Ca2BrI3 (P3m1)

Ca2BrI3 was modelled from Pb2BrI3 (P3m1; itself made from PbI2 by substitution) by replacing Pb by Ca.

How was it computed?
VASP relaxed the cell in PBE+D3(BJ), with PBE PAW potentials (Ca_sv, Br, I), a 450 eV cutoff, Gaussian smearing of 0.02 eV. That geometry also served for the hybrid HSE06@PBE (GPAW). A copy was also relaxed with the machine-learned potential SevenNet-l3i5+D3(BJ).

Computing times, on virtual CPUs of a shared server
Method | k-points | One run
PBE+D3(BJ) (VASP) | 7×7×2 | not given
r2SCAN+D3(BJ) (GPAW) | 7×7×2 | 4.8 min on 2 CPUs
HSE06@PBE (GPAW) | 4×4×1 | 40 s on 2 CPUs
SevenNet-l3i5+D3(BJ) | n/a | under 1 s on 1 CPU
One run is the wall time to compute the 6-atom cell from scratch, at fixed geometry with those k-points, plus any analysis of its bands, orbitals and charges, which differs between methods.

Spin-orbit coupling is left out of the properties listed below, though the crystal holds I. The formation energy's elemental references include the Br2 molecule and the I2 molecule.

What does the calculation predict?
Property | PBE+D3(BJ) | HSE06@PBE | SevenNet-l3i5+D3(BJ)
Band gap (eV) | 3.60 | 4.85 | n/a
Formation energy (eV/atom) | −2.030 | n/a | −2.021
Volume per atom (Å³) | 37.54 | n/a | 37.35
Bulk modulus (GPa) | 14 | n/a | 14

In PBE+D3(BJ) the gap is indirect; the valence edge is mainly I p; the conduction edge is mainly Ca d.

What is known of its stability?
At 0 K, PBE+D3(BJ) finds a vibration that is very soft or unstable, though local-orbital BLYP+D3 in the program SIESTA finds no imaginary vibration at the zone centre.

Where are the atoms?
data_Ca2BrI3
_symmetry_space_group_name_H-M 'P3m1'
_symmetry_Int_Tables_number 156
_cell_length_a 4.387
_cell_length_b 4.387
_cell_length_c 13.511
_cell_angle_alpha 90
_cell_angle_beta 90
_cell_angle_gamma 120
loop_
_atom_site_label
_atom_site_fract_x
_atom_site_fract_y
_atom_site_fract_z
Br1 0.3333 0.6667 0.6226
I1 0.6667 0.3333 0.1282
I2 0 0 0.8607
I3 0 0 0.3793
Ca1 0.6667 0.3333 0.5144
Ca2 0.3333 0.6667 0.9947